Relaxed structures: ScInAl2N4

In ScInAl2N4, every In atom was replaced by Ga or Y. Each began in the structure of ScInAl2N4, and the atoms and the lattice relaxed within its symmetry.

ScYAl2N4 (Pm), held on the lattice of ScInAl2N4, relaxed in PBE (Quantum ESPRESSO):
{"group": "Pm", "cell": {"a": 5.439, "b": 3.323, "c": 5.706, "beta": 90.05}, "sites": [["Al", "1a", 0.9956, 0, 0.6716], ["Al", "1b", 0.9922, 0.5, 0.1621], ["N", "1a", 0.077, 0, 0.3336], ["N", "1a", 0.65, 0, 0.6834], ["N", "1b", 0.1076, 0.5, 0.8325], ["N", "1b", 0.6502, 0.5, 0.1515], ["Sc", "1b", 0.5072, 0.5, 0.8321], ["Y", "1a", 0.5001, 0, 0.3333]]}
